Relaxed structures: Ir7Ni

A uniaxial stress strained Ir7Ni along [110]. Positive strain is tensile. The atoms and the rest of the lattice relaxed, so that the only stress is the imposed one.

Ir7Ni (Fm-3m), -1.5% uniaxial strain along [110], spin-polarized, relaxed in PBEsol (VASP):
{"group": "Immm", "cell": {"a": 5.298, "b": 5.386, "c": 7.654}, "sites": [["Ir", "2b", 0, 0.5, 0.5], ["Ir", "2c", 0, 0, 0.5], ["Ir", "2d", 0, 0.5, 0], ["Ir", "8k", 0.25, 0.25, 0.25], ["Ni", "2a", 0, 0, 0]]}

Ir7Ni (Fm-3m), +1.5% uniaxial strain along [110], spin-polarized, relaxed in PBEsol (VASP):
{"group": "Immm", "cell": {"a": 5.372, "b": 5.46, "c": 7.562}, "sites": [["Ir", "2b", 0, 0.5, 0.5], ["Ir", "2c", 0, 0, 0.5], ["Ir", "2d", 0, 0.5, 0], ["Ir", "8k", 0.25, 0.25, 0.25], ["Ni", "2a", 0, 0, 0]]}

Ir7Ni (Fm-3m), +3% uniaxial strain along [110], spin-polarized, relaxed in PBEsol (VASP):
{"group": "Immm", "cell": {"a": 5.365, "b": 5.541, "c": 7.516}, "sites": [["Ir", "2b", 0, 0.5, 0.5], ["Ir", "2c", 0, 0, 0.5], ["Ir", "2d", 0, 0.5, 0], ["Ir", "8k", 0.25, 0.25, 0.25], ["Ni", "2a", 0, 0, 0]]}

Ir7Ni (Fm-3m), +3% uniaxial strain along [110], other dimensions held, spin-polarized, relaxed in PBEsol (VASP):
{"group": "Immm", "cell": {"a": 5.379, "b": 5.541, "c": 7.607}, "sites": [["Ir", "2b", 0, 0.5, 0.5], ["Ir", "2c", 0, 0, 0.5], ["Ir", "2d", 0, 0.5, 0], ["Ir", "8k", 0.25, 0.25, 0.25], ["Ni", "2a", 0, 0, 0]]}
